Relaxed structures: Sr2Ni2As2N

Films of Sr2Ni2As2N with (010) faces were cut to different thicknesses. Each has the bulk's composition, and bare surfaces. Indices refer to the conventional cell of the ordered crystal (C2/m). The in-plane lattice was held at the bulk's, and all atoms relaxed.

Sr2Ni2As2N (C2/m), relaxed in r2SCAN+rVV10:
{"group": "C2/m", "cell": {"a": 11.539, "b": 3.959, "c": 7.011, "beta": 125.68}, "sites": [["As", "4i", 0.1893, 0, 0.752], ["N", "2a", 0, 0, 0], ["Ni", "4i", 0.179, 0, 0.081], ["Sr", "4i", 0.0529, 0.5, 0.2945]]}

The (010) surface of Sr2Ni2As2N (C2/m), 4.0 Å film, relaxed in r2SCAN:
14
Lattice="9.4441 -0.0635 0 -0.1847 7.0476 0 0 0 14.9787" pbc="T T F"
Sr 8.499 1.69 6.367
Sr 0.761 5.294 6.367
As 3.261 0.389 6.567
As 5.999 6.595 6.567
Ni 3.158 2.583 7.08
Ni 6.102 4.401 7.08
N 4.63 3.492 7.197
N 0 0 7.782
Ni 1.472 0.909 7.899
Ni 7.788 6.075 7.899
As 1.369 3.103 8.412
As 7.89 3.881 8.412
Sr 5.575 1.739 8.612
Sr 3.684 5.245 8.612

The (010) surface of Sr2Ni2As2N (C2/m), 4.0 Å film, relaxed in PBEsol:
14
Lattice="9.2299 0.0083 0 -0.1273 6.9913 0 0 0 14.9787" pbc="T T F"
Sr 8.299 1.746 6.359
Sr 0.803 5.254 6.359
As 3.252 0.416 6.534
As 5.85 6.584 6.534
Ni 3.073 2.606 7.08
Ni 6.029 4.394 7.08
N 4.551 3.5 7.206
N 0 0 7.773
Ni 1.478 0.894 7.899
Ni 7.625 6.106 7.899
As 1.299 3.084 8.444
As 7.804 3.916 8.444
Sr 5.482 1.762 8.62
Sr 3.621 5.237 8.62

The (010) surface of Sr2Ni2As2N (C2/m), 4.0 Å film, relaxed in r2SCAN+rVV10:
14
Lattice="9.3757 -0.0469 0 -0.1713 7.0075 0 0 0 14.9787" pbc="T T F"
Sr 8.443 1.7 6.363
Sr 0.761 5.261 6.363
As 3.246 0.394 6.547
As 5.959 6.567 6.547
Ni 3.124 2.585 7.065
Ni 6.08 4.376 7.065
N 4.602 3.48 7.178
N 0 0 7.801
Ni 1.478 0.895 7.914
Ni 7.726 6.065 7.914
As 1.356 3.087 8.432
As 7.848 3.874 8.432
Sr 5.534 1.734 8.616
Sr 3.67 5.227 8.616

The (010) surface of Sr2Ni2As2N (C2/m), 5.9 Å film, relaxed in r2SCAN:
21
Lattice="9.4441 -0.0635 0 -0.1847 7.0476 0 0 0 16.9574" pbc="T T F"
As 2.627 0.579 6.35
As 6.632 6.405 6.35
Sr 8.848 1.605 6.543
Sr 0.411 5.379 6.543
N 4.63 3.492 6.725
Ni 3.097 2.735 6.789
Ni 6.162 4.249 6.789
N 0 0 8.479
Ni 1.604 0.79 8.479
Sr 5.298 1.609 8.479
As 1.59 3.233 8.479
As 7.669 3.751 8.479
Sr 3.962 5.375 8.479
Ni 7.655 6.194 8.479
Ni 3.097 2.735 10.168
N 4.63 3.492 10.232
Ni 6.162 4.249 10.168
Sr 8.848 1.605 10.414
Sr 0.411 5.379 10.414
As 2.627 0.579 10.607
As 6.632 6.405 10.607

The (010) surface of Sr2Ni2As2N (C2/m), 5.9 Å film, relaxed in PBEsol:
21
Lattice="9.2299 0.0083 0 -0.1273 6.9913 0 0 0 16.9574" pbc="T T F"
As 2.619 0.578 6.355
As 6.484 6.422 6.355
Sr 8.647 1.657 6.539
Sr 0.456 5.343 6.539
N 4.551 3.5 6.713
Ni 3.018 2.746 6.775
Ni 6.085 4.254 6.775
N 0 0 8.479
Ni 1.6 0.789 8.479
Sr 5.18 1.651 8.479
As 1.538 3.213 8.479
As 7.565 3.787 8.479
Sr 3.923 5.348 8.479
Ni 7.503 6.21 8.479
Ni 3.018 2.746 10.182
N 4.551 3.5 10.245
Ni 6.085 4.254 10.182
Sr 8.647 1.657 10.418
Sr 0.456 5.343 10.418
As 2.619 0.578 10.602
As 6.484 6.422 10.602

The (010) surface of Sr2Ni2As2N (C2/m), 5.9 Å film, relaxed in r2SCAN+rVV10:
21
Lattice="9.3757 -0.0469 0 -0.1713 7.0075 0 0 0 16.9574" pbc="T T F"
As 2.626 0.571 6.353
As 6.578 6.389 6.353
Sr 8.785 1.616 6.537
Sr 0.419 5.345 6.537
N 4.602 3.48 6.722
Ni 3.067 2.731 6.782
Ni 6.137 4.229 6.782
N 0 0 8.479
Ni 1.603 0.789 8.479
Sr 5.257 1.605 8.479
As 1.578 3.221 8.479
As 7.626 3.74 8.479
Sr 3.948 5.356 8.479
Ni 7.601 6.172 8.479
Ni 3.067 2.731 10.176
N 4.602 3.48 10.236
Ni 6.137 4.229 10.176
Sr 8.785 1.616 10.421
Sr 0.419 5.345 10.421
As 2.626 0.571 10.604
As 6.578 6.389 10.604

The (010) surface of Sr2Ni2As2N (C2/m), 7.9 Å film, relaxed in r2SCAN:
28
Lattice="9.4441 -0.0635 0 -0.1847 7.0476 0 0 0 18.9361" pbc="T T F"
As 2.542 0.577 6.417
As 6.717 6.407 6.417
N 4.63 3.492 6.473
Sr 8.916 1.63 6.645
Ni 3.094 2.754 6.64
Ni 6.165 4.23 6.64
Sr 0.343 5.354 6.645
Sr 5.241 1.693 8.305
Sr 4.019 5.291 8.305
As 1.68 3.118 8.423
As 7.58 3.866 8.423
N 0 0 8.641
Ni 1.611 0.708 8.602
Ni 7.648 6.276 8.602
Ni 3.019 2.784 10.335
N 4.63 3.492 10.295
Ni 6.241 4.2 10.335
As 2.95 0.374 10.513
As 6.31 6.61 10.513
Sr 8.833 1.735 10.631
Sr 0.426 5.249 10.631
Ni 1.535 0.738 12.296
Sr 5.158 1.799 12.291
Sr 4.102 5.186 12.291
Ni 7.724 6.246 12.296
N 0 0 12.463
As 2.087 2.915 12.519
As 7.172 4.069 12.519

The (010) surface of Sr2Ni2As2N (C2/m), 7.9 Å film, relaxed in PBEsol:
28
Lattice="9.2299 0.0083 0 -0.1273 6.9913 0 0 0 18.9361" pbc="T T F"
As 2.524 0.59 6.412
As 6.579 6.41 6.412
N 4.551 3.5 6.464
Sr 8.707 1.682 6.637
Ni 3.014 2.773 6.635
Ni 6.089 4.226 6.635
Sr 0.396 5.317 6.637
Sr 5.13 1.73 8.32
Sr 3.972 5.269 8.32
As 1.628 3.099 8.434
As 7.475 3.901 8.434
N 0 0 8.626
Ni 1.608 0.703 8.595
Ni 7.495 6.297 8.595
Ni 2.943 2.797 10.341
N 4.551 3.5 10.31
Ni 6.159 4.203 10.341
As 2.924 0.401 10.502
As 6.179 6.599 10.502
Sr 8.651 1.778 10.616
Sr 0.452 5.222 10.616
Ni 1.537 0.727 12.302
Sr 5.074 1.826 12.299
Sr 4.028 5.174 12.299
Ni 7.565 6.273 12.302
N 0 0 12.472
As 2.028 2.91 12.524
As 7.075 4.09 12.524

The (010) surface of Sr2Ni2As2N (C2/m), 7.9 Å film, relaxed in r2SCAN+rVV10:
28
Lattice="9.3757 -0.0469 0 -0.1713 7.0075 0 0 0 18.9361" pbc="T T F"
As 2.54 0.571 6.413
As 6.664 6.389 6.413
N 4.602 3.48 6.475
Sr 8.849 1.641 6.635
Ni 3.065 2.75 6.642
Ni 6.139 4.211 6.642
Sr 0.355 5.319 6.635
Sr 5.203 1.689 8.316
Sr 4.002 5.271 8.316
As 1.666 3.107 8.431
As 7.539 3.853 8.431
N 0 0 8.631
Ni 1.611 0.704 8.594
Ni 7.593 6.256 8.594
Ni 2.991 2.776 10.342
N 4.602 3.48 10.305
Ni 6.213 4.184 10.342
As 2.937 0.373 10.505
As 6.268 6.588 10.505
Sr 8.775 1.744 10.62
Sr 0.429 5.216 10.62
Ni 1.537 0.731 12.294
Sr 5.129 1.792 12.301
Sr 4.076 5.169 12.301
Ni 7.668 6.23 12.294
N 0 0 12.461
As 2.062 2.909 12.523
As 7.143 4.052 12.523

The (010) surface of Sr2Ni2As2N (C2/m), 9.9 Å film, relaxed in r2SCAN:
35
Lattice="9.4441 -0.0635 0 -0.1847 7.0476 0 0 0 20.9149" pbc="T T F"
As 2.55 0.605 6.326
As 6.709 6.379 6.326
Sr 8.873 1.636 6.599
N 4.63 3.492 6.55
Sr 0.387 5.349 6.599
Ni 3.091 2.753 6.676
Ni 6.168 4.231 6.676
Sr 5.197 1.703 8.421
Sr 4.063 5.282 8.421
N 0 0 8.509
Ni 1.633 0.708 8.511
As 1.702 3.108 8.477
As 7.557 3.876 8.477
Ni 7.627 6.277 8.511
As 2.943 0.445 10.457
Sr 8.85 1.642 10.457
Ni 2.98 2.866 10.457
N 4.63 3.492 10.457
Ni 6.279 4.118 10.457
Sr 0.41 5.343 10.457
As 6.316 6.539 10.457
N 0 0 12.406
Ni 1.633 0.708 12.404
As 1.702 3.108 12.438
As 7.557 3.876 12.438
Ni 7.627 6.277 12.404
Sr 5.197 1.703 12.494
Sr 4.063 5.282 12.494
Ni 3.091 2.753 14.238
Ni 6.168 4.231 14.238
Sr 8.873 1.636 14.316
Sr 0.387 5.349 14.316
N 4.63 3.492 14.365
As 2.55 0.605 14.589
As 6.709 6.379 14.589

The (010) surface of Sr2Ni2As2N (C2/m), 9.9 Å film, relaxed in PBEsol:
35
Lattice="9.2299 0.0083 0 -0.1273 6.9913 0 0 0 20.9149" pbc="T T F"
As 2.549 0.6 6.33
As 6.554 6.4 6.33
Sr 8.673 1.689 6.596
N 4.551 3.5 6.557
Sr 0.43 5.311 6.596
Ni 3.015 2.76 6.681
Ni 6.088 4.24 6.681
Sr 5.1 1.738 8.428
Sr 4.003 5.262 8.428
N 0 0 8.493
Ni 1.63 0.702 8.504
As 1.645 3.091 8.487
As 7.457 3.909 8.487
Ni 7.473 6.298 8.504
As 2.905 0.471 10.457
Sr 8.655 1.679 10.457
Ni 2.911 2.868 10.457
N 4.551 3.5 10.457
Ni 6.192 4.132 10.457
Sr 0.448 5.321 10.457
As 6.197 6.528 10.457
N 0 0 12.422
Ni 1.63 0.702 12.41
As 1.645 3.091 12.428
As 7.457 3.909 12.428
Ni 7.473 6.298 12.41
Sr 5.1 1.738 12.487
Sr 4.003 5.262 12.487
Ni 3.015 2.76 14.234
Ni 6.088 4.24 14.234
Sr 8.673 1.689 14.319
Sr 0.43 5.311 14.319
N 4.551 3.5 14.358
As 2.549 0.6 14.585
As 6.554 6.4 14.585

The (010) surface of Sr2Ni2As2N (C2/m), 9.9 Å film, relaxed in r2SCAN+rVV10:
35
Lattice="9.3757 -0.0469 0 -0.1713 7.0075 0 0 0 20.9149" pbc="T T F"
As 2.558 0.59 6.334
As 6.646 6.37 6.334
Sr 8.81 1.647 6.595
N 4.602 3.48 6.551
Sr 0.394 5.313 6.595
Ni 3.064 2.745 6.678
Ni 6.14 4.216 6.678
Sr 5.164 1.698 8.425
Sr 4.04 5.263 8.425
N 0 0 8.504
Ni 1.633 0.704 8.511
As 1.688 3.097 8.481
As 7.516 3.864 8.481
Ni 7.572 6.257 8.511
As 2.928 0.442 10.457
Sr 8.79 1.648 10.457
Ni 2.956 2.854 10.457
N 4.602 3.48 10.457
Ni 6.249 4.107 10.457
Sr 0.415 5.312 10.457
As 6.276 6.518 10.457
N 0 0 12.41
Ni 1.633 0.704 12.404
As 1.688 3.097 12.434
As 7.516 3.864 12.434
Ni 7.572 6.257 12.404
Sr 5.164 1.698 12.49
Sr 4.04 5.263 12.49
Ni 3.064 2.745 14.237
Ni 6.14 4.216 14.237
Sr 8.81 1.647 14.32
Sr 0.394 5.313 14.32
N 4.602 3.48 14.364
As 2.558 0.59 14.581
As 6.646 6.37 14.581
